Relaxed structures: IrPtSi2

Biaxial strain was applied to IrPtSi2 in the (001) plane. Positive strain is tensile. Indices refer to the conventional cell of the ordered crystal (P21/m). The atoms and the rest of the lattice relaxed, so that the only stress is the imposed one.

IrPtSi2 (P21/m), -1.2% biaxial strain in the (001) plane, relaxed in PBE (VASP):
{"group": "P2_1/m", "cell": {"a": 5.408, "b": 3.536, "c": 6.158, "beta": 90.61}, "sites": [["Ir", "2e", 0.4988, 0.75, 0.2992], ["Pt", "2e", 0.0014, 0.25, 0.7979], ["Si", "2e", 0.1934, 0.75, 0.5802], ["Si", "2e", 0.3321, 0.25, 0.0758]]}

IrPtSi2 (P21/m), -2.4% biaxial strain in the (001) plane, relaxed in PBE (VASP):
{"group": "P2_1/m", "cell": {"a": 5.342, "b": 3.494, "c": 6.224, "beta": 90.57}, "sites": [["Ir", "2e", 0.4996, 0.75, 0.2989], ["Pt", "2e", 0.0005, 0.25, 0.798], ["Si", "2e", 0.1931, 0.75, 0.5781], ["Si", "2e", 0.3312, 0.25, 0.074]]}

IrPtSi2 (P21/m), -3.6% biaxial strain in the (001) plane, relaxed in PBE (VASP):
{"group": "P2_1/m", "cell": {"a": 5.276, "b": 3.451, "c": 6.294, "beta": 90.53}, "sites": [["Ir", "2e", 0.4999, 0.25, 0.7015], ["Pt", "2e", 0.0002, 0.75, 0.2019], ["Si", "2e", 0.1927, 0.75, 0.5759], ["Si", "2e", 0.3303, 0.25, 0.0723]]}

IrPtSi2 (P21/m), -3.6% biaxial strain in the (001) plane, other dimensions held, relaxed in PBE (VASP):
{"group": "P2_1/m", "cell": {"a": 5.276, "b": 3.451, "c": 6.094, "beta": 90.63}, "sites": [["Ir", "2e", 0.4967, 0.25, 0.6987], ["Pt", "2e", 0.0033, 0.75, 0.1989], ["Si", "2e", 0.1888, 0.75, 0.5781], ["Si", "2e", 0.3339, 0.25, 0.0746]]}
